Relaxed structures: Sr2NbSnO6

In Sr2NbSnO6, every Sr atom was replaced by Ca, Ba or Pb. Each began in the structure of Sr2NbSnO6, and the atoms and the lattice relaxed within its symmetry.

Ca2NbSnO6 (P4/mmm), held on the lattice of Sr2NbSnO6, relaxed in PBEsol (VASP):
{"group": "P4/mmm", "cell": {"a": 4.052, "c": 8.151}, "sites": [["Ca", "2h", 0.5, 0.5, 0.2502], ["Nb", "1a", 0, 0, 0], ["O", "2e", 0, 0.5, 0.5], ["O", "2f", 0, 0.5, 0], ["O", "2g", 0, 0, 0.2455], ["Sn", "1b", 0, 0, 0.5]]}
